Relaxed structures: Ag23AuSn8

A second Au atom was put on Ag sites at different distances from the first, in Au-doped Ag3Sn. All runs used one cell of 32 atoms, in which the atoms and the lattice relaxed.

Ag23AuSn8 (P4/mmm), relaxed in r2SCAN (doubtful: the k-mesh, or the interpolation on it, may be too coarse):
{"group": "P4/mmm", "cell": {"a": 8.408, "c": 8.543}, "sites": [["Ag", "1b", 0, 0, 0.5], ["Ag", "1c", 0.5, 0.5, 0], ["Ag", "1d", 0.5, 0.5, 0.5], ["Ag", "2e", 0, 0.5, 0.5], ["Ag", "2f", 0, 0.5, 0], ["Ag", "8s", 0, 0.2514, 0.252], ["Ag", "8t", 0.2504, 0.5, 0.2492], ["Au", "1a", 0, 0, 0], ["Sn", "4j", 0.2468, 0.2468, 0], ["Sn", "4k", 0.2501, 0.2501, 0.5]]}

Ag23AuSn8 (P4/mmm), relaxed in PBEsol:
{"group": "P4/mmm", "cell": {"a": 8.322, "c": 8.419}, "sites": [["Ag", "1b", 0, 0, 0.5], ["Ag", "1c", 0.5, 0.5, 0], ["Ag", "1d", 0.5, 0.5, 0.5], ["Ag", "2e", 0, 0.5, 0.5], ["Ag", "2f", 0, 0.5, 0], ["Ag", "8s", 0, 0.2509, 0.2514], ["Ag", "8t", 0.2501, 0.5, 0.2496], ["Au", "1a", 0, 0, 0], ["Sn", "4j", 0.2482, 0.2482, 0], ["Sn", "4k", 0.2501, 0.2501, 0.5]]}

Ag11AuSn4 (Pm), close pair, relaxed in r2SCAN (doubtful: the k-mesh, or the interpolation on it, may be too coarse):
{"group": "Pm", "cell": {"a": 8.495, "b": 8.375, "c": 8.495, "beta": 90.11}, "sites": [["Ag", "1a", 0.2517, 0, 0.501], ["Ag", "1a", 0.5011, 0, 0.2518], ["Ag", "1a", 0.5023, 0, 0.7471], ["Ag", "1a", 0.7471, 0, 0.5024], ["Ag", "1a", 0.748, 0, 0.9985], ["Ag", "1a", 0.9986, 0, 0.748], ["Ag", "1b", 0.249, 0.5, 0.4997], ["Ag", "1b", 0.2493, 0.5, 0], ["Ag", "1b", 0.4998, 0.5, 0.2489], ["Ag", "1b", 0.5004, 0.5, 0.7509], ["Ag", "1b", 0.7509, 0.5, 0.5005], ["Ag", "1b", 0.7519, 0.5, 0.9998], ["Ag", "1b", 0.9999, 0.5, 0.2493], ["Ag", "1b", 0.9999, 0.5, 0.7519], ["Ag", "2c", 0.2495, 0.2522, 0.7475], ["Ag", "2c", 0.2514, 0.2515, 0.2514], ["Ag", "2c", 0.7475, 0.2522, 0.2495], ["Ag", "2c", 0.751, 0.251, 0.751], ["Au", "1a", 0.2542, 0, 0.9953], ["Au", "1a", 0.9952, 0, 0.2542], ["Sn", "2c", 0, 0.2476, 0.4974], ["Sn", "2c", 0.0038, 0.2426, 0.0038], ["Sn", "2c", 0.4974, 0.2476, 0], ["Sn", "2c", 0.4997, 0.2508, 0.4997]]}

Ag11AuSn4 (Pm), close pair, relaxed in PBEsol:
{"group": "Pm", "cell": {"a": 8.383, "b": 8.302, "c": 8.384, "beta": 90.07}, "sites": [["Ag", "1a", 0.2512, 0, 0.5007], ["Ag", "1a", 0.5003, 0, 0.2512], ["Ag", "1a", 0.5012, 0, 0.7481], ["Ag", "1a", 0.7481, 0, 0.5012], ["Ag", "1a", 0.7486, 0, 0.9993], ["Ag", "1a", 0.9992, 0, 0.7486], ["Ag", "1b", 0.2495, 0.5, 0.5], ["Ag", "1b", 0.2496, 0.5, 0.9999], ["Ag", "1b", 0.5, 0.5, 0.2495], ["Ag", "1b", 0.5005, 0.5, 0.7505], ["Ag", "1b", 0.7504, 0.5, 0.5001], ["Ag", "1b", 0.751, 0.5, 0], ["Ag", "1b", 0.9997, 0.5, 0.751], ["Ag", "1b", 0.9998, 0.5, 0.2496], ["Ag", "2c", 0.2498, 0.2514, 0.7484], ["Ag", "2c", 0.251, 0.2514, 0.251], ["Ag", "2c", 0.7484, 0.251, 0.2498], ["Ag", "2c", 0.7505, 0.2501, 0.7505], ["Au", "1a", 0.2527, 0, 0.9972], ["Au", "1a", 0.9979, 0, 0.2528], ["Sn", "2c", 0.002, 0.2458, 0.0021], ["Sn", "2c", 0.4986, 0.2487, 0], ["Sn", "2c", 0.4999, 0.2505, 0.4999], ["Sn", "2c", 0, 0.2487, 0.4986]]}

Ag11AuSn4 (Pmmm), middle pair, relaxed in r2SCAN (doubtful: the k-mesh, or the interpolation on it, may be too coarse):
{"group": "Pmmm", "cell": {"a": 4.196, "b": 8.379, "c": 8.591}, "sites": [["Ag", "1b", 0.5, 0, 0], ["Ag", "1d", 0.5, 0, 0.5], ["Ag", "1h", 0.5, 0.5, 0.5], ["Ag", "2q", 0, 0, 0.248], ["Ag", "2r", 0, 0.5, 0.2542], ["Ag", "4v", 0.5, 0.2481, 0.2512], ["Au", "1f", 0.5, 0.5, 0], ["Sn", "2m", 0, 0.2565, 0], ["Sn", "2n", 0, 0.2494, 0.5]]}

Ag11AuSn4 (Pmmm), middle pair, relaxed in PBEsol:
{"group": "Pmmm", "cell": {"a": 4.155, "b": 8.296, "c": 8.461}, "sites": [["Ag", "1b", 0.5, 0, 0], ["Ag", "1d", 0.5, 0, 0.5], ["Ag", "1h", 0.5, 0.5, 0.5], ["Ag", "2q", 0, 0, 0.2489], ["Ag", "2r", 0, 0.5, 0.2529], ["Ag", "4v", 0.5, 0.2489, 0.251], ["Au", "1f", 0.5, 0.5, 0], ["Sn", "2m", 0, 0.2538, 0], ["Sn", "2n", 0, 0.2496, 0.5]]}

Ag11AuSn4 (Pm), far pair, relaxed in r2SCAN (doubtful: the k-mesh, or the interpolation on it, may be too coarse):
{"group": "Pm", "cell": {"a": 8.494, "b": 8.372, "c": 8.494, "beta": 90.03}, "sites": [["Ag", "1a", 0.0003, 0, 0.7507], ["Ag", "1a", 0.2519, 0, 0.9988], ["Ag", "1a", 0.252, 0, 0.5014], ["Ag", "1a", 0.4997, 0, 0.7509], ["Ag", "1a", 0.4999, 0, 0.2492], ["Ag", "1a", 0.748, 0, 0.5016], ["Ag", "1a", 0.748, 0, 0.9984], ["Ag", "1b", 0.0012, 0.5, 0.7481], ["Ag", "1b", 0.0016, 0.5, 0.252], ["Ag", "1b", 0.2491, 0.5, 0.5003], ["Ag", "1b", 0.2493, 0.5, 0.9997], ["Ag", "1b", 0.4984, 0.5, 0.2521], ["Ag", "1b", 0.4985, 0.5, 0.748], ["Ag", "1b", 0.7508, 0.5, 0.5002], ["Ag", "2c", 0.2493, 0.25, 0.7507], ["Ag", "2c", 0.2516, 0.2507, 0.2492], ["Ag", "2c", 0.7483, 0.25, 0.2517], ["Ag", "2c", 0.7508, 0.2494, 0.7484], ["Au", "1a", 0, 0, 0.2491], ["Au", "1b", 0.7508, 0.5, 0], ["Sn", "2c", 0, 0.2468, 0.4971], ["Sn", "2c", 0.5001, 0.25, 0.4999], ["Sn", "2c", 0.503, 0.2532, 0], ["Sn", "2c", 0.9972, 0.25, 0.0028]]}

Ag11AuSn4 (Pm), far pair, relaxed in PBEsol:
{"group": "Pm", "cell": {"a": 8.384, "b": 8.298, "c": 8.384, "beta": 90.02}, "sites": [["Ag", "1a", 0.0002, 0, 0.7504], ["Ag", "1a", 0.2513, 0, 0.9993], ["Ag", "1a", 0.2514, 0, 0.5008], ["Ag", "1a", 0.4997, 0, 0.7505], ["Ag", "1a", 0.4998, 0, 0.2496], ["Ag", "1a", 0.7485, 0, 0.501], ["Ag", "1a", 0.7486, 0, 0.999], ["Ag", "1b", 0.0006, 0.5, 0.7486], ["Ag", "1b", 0.0009, 0.5, 0.2514], ["Ag", "1b", 0.2495, 0.5, 0.5002], ["Ag", "1b", 0.2497, 0.5, 0.9998], ["Ag", "1b", 0.4992, 0.5, 0.2515], ["Ag", "1b", 0.4992, 0.5, 0.7486], ["Ag", "1b", 0.7504, 0.5, 0.5], ["Ag", "2c", 0.2497, 0.2501, 0.7503], ["Ag", "2c", 0.2511, 0.2508, 0.2496], ["Ag", "2c", 0.7488, 0.2499, 0.2512], ["Ag", "2c", 0.7504, 0.2493, 0.7489], ["Au", "1a", 0.0001, 0, 0.2495], ["Au", "1b", 0.7504, 0.5, 0], ["Sn", "2c", 0, 0.2481, 0.4983], ["Sn", "2c", 0.5, 0.25, 0.5], ["Sn", "2c", 0.5017, 0.2519, 0], ["Sn", "2c", 0.9984, 0.25, 0.0015]]}

Ag3Sn (P4/mmm), relaxed in r2SCAN:
{"group": "P4/mmm", "cell": {"a": 4.227, "c": 4.225}, "sites": [["Ag", "1c", 0.5, 0.5, 0], ["Ag", "2e", 0, 0.5, 0.5], ["Sn", "1a", 0, 0, 0]]}

Ag3Sn (P4/mmm), relaxed in PBEsol:
{"group": "P4/mmm", "cell": {"a": 4.176, "c": 4.177}, "sites": [["Ag", "1c", 0.5, 0.5, 0], ["Ag", "2e", 0, 0.5, 0.5], ["Sn", "1a", 0, 0, 0]]}
